AgPd6AuSn4 (P-3m1)

The starting structure is that of Pd3AuSn2 (P-3m1), with 1/2 of the Au replaced by Ag in one ordered arrangement.

We optimised the atoms and lattice with plane-wave PBE in VASP, keeping the symmetry. For comparison we relaxed it with the machine-learned potential PET-MAD-S 1.6 and r2SCAN (VASP).

Computing times, on virtual CPUs of a shared server
Method | k-points | One run
PBE (VASP) | 8×8×3 | 3.1 min on 2 CPUs
r2SCAN (VASP) | 8×8×3 | 4.1 min on 2 CPUs
PET-MAD-S 1.6 | n/a | under 1 s on 1 CPU
One run is the wall time to compute the 12-atom cell from scratch, at fixed geometry with those k-points, plus any analysis of its bands, orbitals and charges, which differs between methods.

The density of states is a broadened average over interpolated bands, and can be 20% or more from the value at the Fermi level itself. The orbitals' densities at the program's own Fermi level add up to more than the PBE density of states. Two such values in three are over 10% too low, and some by half. The k-mesh alone can make changes of about 3% in the density of states, so its trend here is hardly resolved.

Property | Method and value
Formation energy (eV/atom) | PBE gives −0.400, PET-MAD-S 1.6 gives −0.394, r2SCAN gives −0.410
Volume per atom (Å³) | PBE gives 17.83, PET-MAD-S 1.6 gives 17.41, r2SCAN gives 17.28
Bulk modulus (GPa) | PET-MAD-S 1.6 gives 117
Density of states within 0.4 eV of E_F (states/eV per atom) | PBE gives 0.38, r2SCAN gives 0.32
Shear modulus (GPa) | PET-MAD-S 1.6 gives 23
Debye temperature from elasticity (K) | PET-MAD-S 1.6 gives 187
Highest phonon at Γ (cm⁻¹) | PET-MAD-S 1.6 gives 171

It has no band gap in PBE.

At 0 K, local-orbital PBE in the program CP2K finds no imaginary vibration at the zone centre.

Trigonal, P-3m1 (No. 164), with a = 4.624 Å, c = 11.553 Å
Pd 2d (2/3, 1/3, 0.1070), 2c (0, 0, 0.2511), 2d (1/3, 2/3, 0.3928)
Ag 1b (0, 0, 1/2)
Sn 2d (1/3, 2/3, 0.1457), 2d (2/3, 1/3, 0.3551)
Au 1a (0, 0, 0)